Relaxed structures: HfTa2C3

In HfTa2C3, every Ta atom was replaced by Ti or Zr. Each began in the structure of HfTa2C3, and the atoms and the lattice relaxed within its symmetry.

HfTa2C3 (I4/mmm), relaxed in LDA (ABINIT):
{"group": "I4/mmm", "cell": {"a": 3.15, "c": 13.347}, "sites": [["C", "2a", 0, 0, 0], ["C", "4e", 0, 0, 0.3312], ["Hf", "2b", 0, 0, 0.5], ["Ta", "4e", 0, 0, 0.1662]]}

HfZr2C3 (I4/mmm), relaxed in PBEsol (VASP):
{"group": "I4/mmm", "cell": {"a": 3.288, "c": 13.948}, "sites": [["C", "2a", 0, 0, 0], ["C", "4e", 0, 0, 0.3344], ["Hf", "2b", 0, 0, 0.5], ["Zr", "4e", 0, 0, 0.1662]]}

HfZr2C3 (I4/mmm), relaxed in LDA (ABINIT):
{"group": "I4/mmm", "cell": {"a": 3.265, "c": 13.851}, "sites": [["C", "2a", 0, 0, 0], ["C", "4e", 0, 0, 0.3347], ["Hf", "2b", 0, 0, 0.5], ["Zr", "4e", 0, 0, 0.1661]]}

HfZr2C3 (I4/mmm), held on the lattice of HfTa2C3, relaxed in PBEsol (VASP):
{"group": "I4/mmm", "cell": {"a": 3.177, "c": 13.461}, "sites": [["C", "2a", 0, 0, 0], ["C", "4e", 0, 0, 0.3342], ["Hf", "2b", 0, 0, 0.5], ["Zr", "4e", 0, 0, 0.1663]]}

HfZr2C3 (I4/mmm), held on the lattice of HfTa2C3, relaxed in LDA (ABINIT):
{"group": "I4/mmm", "cell": {"a": 3.15, "c": 13.345}, "sites": [["C", "2a", 0, 0, 0], ["C", "4e", 0, 0, 0.3344], ["Hf", "2b", 0, 0, 0.5], ["Zr", "4e", 0, 0, 0.1662]]}
